Relaxed structures: Ga2NAs

Biaxial strain was applied to Ga2NAs in the (0001) plane. Positive strain is tensile. Indices refer to the conventional cell of the ordered crystal (R3m). The atoms and the rest of the lattice relaxed, so that the only stress is the imposed one.

Ga2NAs (R3m), relaxed in LDA (CP2K):
{"group": "R3m", "cell": {"a": 3.554, "c": 17.948}, "sites": [["As", "3a", 0, 0, 0.6224], ["Ga", "3a", 0, 0, 0.0164], ["Ga", "3a", 0, 0, 0.4866], ["N", "3a", 0, 0, 0.1245]]}

Ga2NAs (R3m), -0.8% biaxial strain in the (0001) plane, relaxed in r2SCAN (VASP):
{"group": "R3m", "cell": {"a": 3.566, "c": 18.065}, "sites": [["As", "3a", 0, 0, 0.3775], ["Ga", "3a", 0, 0, 0.5129], ["Ga", "3a", 0, 0, 0.9838], ["N", "3a", 0, 0, 0.8758]]}

Ga2NAs (R3m), -0.8% biaxial strain in the (0001) plane, relaxed in PBEsol (VASP):
{"group": "R3m", "cell": {"a": 3.547, "c": 18.135}, "sites": [["As", "3a", 0, 0, 0.6219], ["Ga", "3a", 0, 0, 0.0172], ["Ga", "3a", 0, 0, 0.4865], ["N", "3a", 0, 0, 0.1244]]}

Ga2NAs (R3m), -0.8% biaxial strain in the (0001) plane, relaxed in LDA (CP2K):
{"group": "R3m", "cell": {"a": 3.525, "c": 18.022}, "sites": [["As", "3a", 0, 0, 0.378], ["Ga", "3a", 0, 0, 0.5133], ["Ga", "3a", 0, 0, 0.9832], ["N", "3a", 0, 0, 0.8756]]}

Ga2NAs (R3m), +0.8% biaxial strain in the (0001) plane, relaxed in r2SCAN (VASP):
{"group": "R3m", "cell": {"a": 3.623, "c": 17.917}, "sites": [["As", "3a", 0, 0, 0.3766], ["Ga", "3a", 0, 0, 0.5129], ["Ga", "3a", 0, 0, 0.9847], ["N", "3a", 0, 0, 0.8758]]}

Ga2NAs (R3m), +0.8% biaxial strain in the (0001) plane, relaxed in PBEsol (VASP):
{"group": "R3m", "cell": {"a": 3.604, "c": 17.992}, "sites": [["As", "3a", 0, 0, 0.3773], ["Ga", "3a", 0, 0, 0.5137], ["Ga", "3a", 0, 0, 0.9836], ["N", "3a", 0, 0, 0.8755]]}

Ga2NAs (R3m), +0.8% biaxial strain in the (0001) plane, relaxed in LDA (CP2K):
{"group": "R3m", "cell": {"a": 3.582, "c": 17.874}, "sites": [["As", "3a", 0, 0, 0.3772], ["Ga", "3a", 0, 0, 0.5134], ["Ga", "3a", 0, 0, 0.984], ["N", "3a", 0, 0, 0.8755]]}

Ga2NAs (R3m), +1.6% biaxial strain in the (0001) plane, relaxed in r2SCAN (VASP):
{"group": "R3m", "cell": {"a": 3.652, "c": 17.847}, "sites": [["As", "3a", 0, 0, 0.6237], ["Ga", "3a", 0, 0, 0.0149], ["Ga", "3a", 0, 0, 0.4871], ["N", "3a", 0, 0, 0.1242]]}

Ga2NAs (R3m), +1.6% biaxial strain in the (0001) plane, relaxed in PBEsol (VASP):
{"group": "R3m", "cell": {"a": 3.633, "c": 17.92}, "sites": [["As", "3a", 0, 0, 0.6231], ["Ga", "3a", 0, 0, 0.016], ["Ga", "3a", 0, 0, 0.4863], ["N", "3a", 0, 0, 0.1245]]}

Ga2NAs (R3m), +1.6% biaxial strain in the (0001) plane, relaxed in LDA (CP2K):
{"group": "R3m", "cell": {"a": 3.611, "c": 17.801}, "sites": [["As", "3a", 0, 0, 0.6233], ["Ga", "3a", 0, 0, 0.0156], ["Ga", "3a", 0, 0, 0.4866], ["N", "3a", 0, 0, 0.1245]]}

Ga2NAs (R3m), +1.6% biaxial strain in the (0001) plane, other dimensions held, relaxed in r2SCAN (VASP):
{"group": "R3m", "cell": {"a": 3.652, "c": 17.99}, "sites": [["As", "3a", 0, 0, 0.6237], ["Ga", "3a", 0, 0, 0.0152], ["Ga", "3a", 0, 0, 0.4872], ["N", "3a", 0, 0, 0.1239]]}

Ga2NAs (R3m), +1.6% biaxial strain in the (0001) plane, other dimensions held, relaxed in PBEsol (VASP):
{"group": "R3m", "cell": {"a": 3.633, "c": 18.065}, "sites": [["As", "3a", 0, 0, 0.6231], ["Ga", "3a", 0, 0, 0.0163], ["Ga", "3a", 0, 0, 0.4864], ["N", "3a", 0, 0, 0.1242]]}

Ga2NAs (R3m), +1.6% biaxial strain in the (0001) plane, other dimensions held, relaxed in LDA (CP2K):
{"group": "R3m", "cell": {"a": 3.611, "c": 17.947}, "sites": [["As", "3a", 0, 0, 0.6232], ["Ga", "3a", 0, 0, 0.0159], ["Ga", "3a", 0, 0, 0.4866], ["N", "3a", 0, 0, 0.1242]]}
